Relaxed structures: Zr2Si3Ge

Films of Zr2Si3Ge with (100) faces were cut to different thicknesses. Each has the bulk's composition, and bare surfaces. Indices refer to the conventional cell of the ordered crystal (C2). The in-plane lattice was held at the bulk's, and all atoms relaxed.

Zr2Si3Ge (C2), relaxed in PBE (Quantum ESPRESSO):
{"group": "C2", "cell": {"a": 5.155, "b": 8.763, "c": 5.213, "beta": 119.59}, "sites": [["Ge", "2a", 0, 0.1573, 0], ["Si", "2a", 0, 0.844, 0], ["Si", "2b", 0, 0.5932, 0.5], ["Si", "2b", 0, 0.9041, 0.5], ["Zr", "2a", 0, 0.4998, 0], ["Zr", "2b", 0, 0.2516, 0.5]]}

The (100) surface of Zr2Si3Ge (C2), 4.5 Å film, relaxed in PBE (Quantum ESPRESSO):
12
Lattice="5.2129 0 0 0 8.763 0 0 0 15.24" pbc="T T F"
Si 1.216 8.321 6.329
Zr 3.89 0.294 6.442
Si 1.358 4.146 6.376
Si 2.542 6.327 6.429
Ge 4.095 3.178 6.529
Zr 5.038 6.214 7.468
Zr 1.57 1.832 7.772
Ge 2.513 7.56 8.711
Si 4.067 1.946 8.811
Zr 2.718 4.676 8.798
Si 0.179 3.939 8.911
Si 0.038 8.527 8.864

The (100) surface of Zr2Si3Ge (C2), 6.7 Å film, relaxed in PBE (Quantum ESPRESSO):
18
Lattice="5.2129 0 0 0 8.763 0 0 0 17.48" pbc="T T F"
Ge 3.921 2.922 6.399
Zr 3.966 0.043 6.539
Zr 1.341 2.134 6.547
Si 1.335 8.104 6.527
Si 3.347 6.087 6.69
Si 0.639 4.82 6.757
Si 0.061 0.831 8.74
Si 2.668 1.388 8.74
Si 0.061 3.379 8.74
Zr 2.668 4.35 8.74
Zr 0.061 6.621 8.74
Ge 2.668 7.505 8.74
Si 4.697 4.82 10.723
Si 1.989 6.087 10.79
Zr 1.369 0.043 10.941
Zr 3.995 2.134 10.933
Si 4 8.104 10.953
Ge 1.415 2.922 11.081

The (100) surface of Zr2Si3Ge (C2), 9.0 Å film, relaxed in PBE (Quantum ESPRESSO):
24
Lattice="5.2129 0 0 0 8.763 0 0 0 19.7199" pbc="T T F"
Ge 3.966 2.835 6.499
Zr 3.943 0.012 6.594
Zr 1.375 2.122 6.589
Si 0.846 4.82 6.587
Si 1.298 8.155 6.557
Si 2.977 6.232 6.689
Zr 0.032 6.516 8.581
Si 0.038 3.519 8.664
Zr 2.677 4.354 8.678
Si 0.144 0.824 8.763
Si 2.789 1.361 8.789
Ge 2.65 7.445 8.883
Ge 1.413 3.064 10.837
Si 1.274 5.743 10.931
Si 3.92 5.206 10.956
Zr 1.386 8.735 11.042
Zr 4.031 2.135 11.139
Si 4.025 7.901 11.056
Si 1.087 1.851 13.031
Si 3.217 0.438 13.133
Zr 0.12 4.394 13.126
Zr 2.688 6.503 13.131
Si 2.766 3.774 13.162
Ge 0.097 7.217 13.221
